Relaxed structures: Mo3RuCo2Si3

Films of Mo3RuCo2Si3 with (11-20) faces were cut to different thicknesses. Each has the bulk's composition, and bare surfaces. Indices refer to the conventional cell of the ordered crystal (P3m1). The in-plane lattice was held at the bulk's, and all atoms relaxed.

Mo3RuCo2Si3 (P3m1), relaxed in r2SCAN:
{"group": "P3m1", "cell": {"a": 3.944, "c": 9.9}, "sites": [["Co", "1b", "1/3", "2/3", 0.3303], ["Co", "1c", "2/3", "1/3", 0.6711], ["Mo", "1b", "1/3", "2/3", 0.0854], ["Mo", "1b", "1/3", "2/3", 0.5929], ["Mo", "1c", "2/3", "1/3", 0.4076], ["Ru", "1a", 0, 0, 0.0001], ["Si", "1a", 0, 0, 0.2534], ["Si", "1a", 0, 0, 0.7501], ["Si", "1c", "2/3", "1/3", 0.909]]}

Mo3RuCo2Si3 (P3m1), relaxed in PBEsol:
{"group": "P3m1", "cell": {"a": 3.93, "c": 9.851}, "sites": [["Co", "1b", "1/3", "2/3", 0.3306], ["Co", "1c", "2/3", "1/3", 0.6709], ["Mo", "1b", "1/3", "2/3", 0.0856], ["Mo", "1b", "1/3", "2/3", 0.5921], ["Mo", "1c", "2/3", "1/3", 0.4084], ["Ru", "1a", 0, 0, 0.0001], ["Si", "1a", 0, 0, 0.2536], ["Si", "1a", 0, 0, 0.7491], ["Si", "1c", "2/3", "1/3", 0.9097]]}

The (11-20) surface of Mo3RuCo2Si3 (P3m1), 3.9 Å film, relaxed in r2SCAN:
18
Lattice="9.9013 0 0 0 6.8312 0 0 0 14.9653" pbc="T T F"
Ru 0.018 3.394 6.312
Si 7.333 3.04 6.423
Si 2.467 3.787 6.502
Co 6.736 0.705 6.634
Mo 5.831 5.278 6.636
Si 0.894 5.851 6.647
Co 3.147 6.126 6.594
Mo 4.12 1.58 6.738
Mo 9.059 0.979 6.75
Mo 9.059 4.395 8.215
Mo 4.12 4.995 8.227
Mo 5.831 1.863 8.329
Si 0.894 2.435 8.318
Co 6.736 4.12 8.332
Co 3.147 2.71 8.371
Si 2.467 0.371 8.463
Si 7.333 6.456 8.543
Ru 0.018 6.81 8.654

The (11-20) surface of Mo3RuCo2Si3 (P3m1), 3.9 Å film, relaxed in PBEsol:
18
Lattice="9.8513 0 0 0 6.8071 0 0 0 14.9653" pbc="T T F"
Ru 0.027 3.393 6.312
Si 7.282 3.001 6.445
Si 2.477 3.794 6.515
Co 6.662 0.67 6.625
Mo 5.762 5.241 6.6
Si 0.894 5.846 6.643
Co 3.161 6.121 6.59
Mo 4.147 1.584 6.718
Mo 8.993 0.983 6.776
Mo 8.993 4.386 8.19
Mo 4.147 4.987 8.248
Si 0.894 2.442 8.322
Co 6.662 4.074 8.34
Mo 5.762 1.837 8.366
Co 3.161 2.718 8.376
Si 2.477 0.39 8.45
Si 7.282 6.405 8.52
Ru 0.027 6.796 8.654

The (11-20) surface of Mo3RuCo2Si3 (P3m1), 5.9 Å film, relaxed in r2SCAN:
27
Lattice="9.9013 0 0 0 6.8312 0 0 0 16.9305" pbc="T T F"
Mo 8.997 1.01 6.454
Si 7.377 3.23 6.487
Ru 0.013 3.343 6.497
Si 0.996 5.725 6.508
Mo 4.074 1.4 6.592
Si 2.488 3.647 6.551
Mo 5.823 5.482 6.604
Co 3.301 5.988 6.649
Co 6.591 0.884 6.65
Ru 9.839 0.037 8.465
Si 2.413 0.177 8.465
Mo 5.8 2.165 8.465
Si 0.88 2.31 8.465
Co 3.166 2.387 8.465
Co 6.753 4.431 8.465
Mo 9.053 4.446 8.465
Mo 4.1 4.746 8.465
Si 7.392 6.69 8.465
Co 6.591 0.884 10.28
Mo 4.074 1.4 10.339
Mo 5.823 5.482 10.326
Co 3.301 5.988 10.281
Si 7.377 3.23 10.443
Ru 0.013 3.343 10.433
Si 2.488 3.647 10.379
Si 0.996 5.725 10.422
Mo 8.997 1.01 10.476

The (11-20) surface of Mo3RuCo2Si3 (P3m1), 5.9 Å film, relaxed in PBEsol:
27
Lattice="9.8513 0 0 0 6.8071 0 0 0 16.9305" pbc="T T F"
Mo 8.948 1.014 6.463
Si 7.352 3.206 6.508
Ru 0.023 3.334 6.5
Si 0.97 5.706 6.508
Co 6.546 0.867 6.649
Mo 4.062 1.398 6.594
Si 2.487 3.637 6.558
Mo 5.776 5.448 6.608
Co 3.28 5.976 6.648
Ru 9.79 0.047 8.465
Si 2.409 0.187 8.465
Mo 5.773 2.152 8.465
Si 0.878 2.306 8.465
Co 3.165 2.388 8.465
Co 6.715 4.406 8.465
Mo 9.019 4.442 8.465
Mo 4.082 4.741 8.465
Si 7.349 6.652 8.465
Co 6.546 0.867 10.281
Mo 4.062 1.398 10.337
Mo 5.776 5.448 10.323
Co 3.28 5.976 10.283
Si 7.352 3.206 10.422
Ru 0.023 3.334 10.43
Si 2.487 3.637 10.372
Si 0.97 5.706 10.422
Mo 8.948 1.014 10.468

The (11-20) surface of Mo3RuCo2Si3 (P3m1), 7.9 Å film, relaxed in r2SCAN:
36
Lattice="9.9013 0 0 0 6.8312 0 0 0 18.8958" pbc="T T F"
Si 7.364 3.277 6.417
Ru 9.885 3.436 6.416
Mo 9.071 1.039 6.451
Mo 5.929 5.547 6.539
Si 1.07 5.765 6.524
Co 6.721 0.897 6.597
Si 2.465 3.592 6.574
Mo 4.139 1.348 6.744
Co 3.441 5.81 6.748
Mo 5.821 2.149 8.337
Si 0.808 2.329 8.363
Co 6.59 4.514 8.426
Mo 9.006 4.514 8.352
Ru 9.844 0.015 8.459
Si 2.394 0.103 8.462
Co 3.077 2.385 8.523
Mo 4.014 4.585 8.541
Si 7.373 6.759 8.519
Mo 4.014 1.17 10.355
Si 7.373 3.343 10.377
Ru 9.844 3.431 10.437
Si 2.394 3.519 10.434
Co 3.077 5.801 10.372
Co 6.59 1.099 10.469
Mo 9.006 1.098 10.544
Si 0.808 5.745 10.533
Mo 5.821 5.565 10.559
Co 3.441 2.394 12.148
Mo 4.139 4.763 12.151
Si 2.465 0.177 12.321
Co 6.721 4.313 12.298
Mo 5.929 2.132 12.357
Si 1.07 2.35 12.372
Mo 9.071 4.454 12.445
Ru 9.885 0.021 12.48
Si 7.364 6.692 12.478

The (11-20) surface of Mo3RuCo2Si3 (P3m1), 7.9 Å film, relaxed in PBEsol:
36
Lattice="9.8513 0 0 0 6.8071 0 0 0 18.8958" pbc="T T F"
Si 7.328 3.257 6.435
Ru 9.841 3.417 6.417
Mo 9.023 1.041 6.47
Mo 5.886 5.519 6.546
Si 1.041 5.741 6.525
Co 6.672 0.888 6.595
Si 2.459 3.58 6.581
Co 3.422 5.8 6.746
Mo 4.128 1.339 6.75
Mo 8.962 4.504 8.349
Mo 5.794 2.141 8.351
Si 0.799 2.323 8.367
Co 6.555 4.493 8.434
Ru 9.8 0.018 8.469
Si 2.394 0.11 8.468
Co 3.07 2.381 8.525
Mo 4.005 4.575 8.54
Si 7.335 6.733 8.521
Mo 4.005 1.172 10.356
Si 7.335 3.329 10.375
Ru 9.8 3.422 10.427
Si 2.394 3.513 10.428
Co 3.07 5.785 10.371
Co 6.555 1.09 10.462
Mo 8.962 1.1 10.546
Mo 5.794 5.544 10.545
Si 0.799 5.727 10.529
Mo 4.128 4.743 12.146
Co 3.422 2.396 12.15
Si 2.459 0.177 12.315
Mo 5.886 2.115 12.349
Co 6.672 4.292 12.301
Si 1.041 2.338 12.371
Mo 9.023 4.445 12.426
Ru 9.841 0.013 12.479
Si 7.328 6.661 12.461
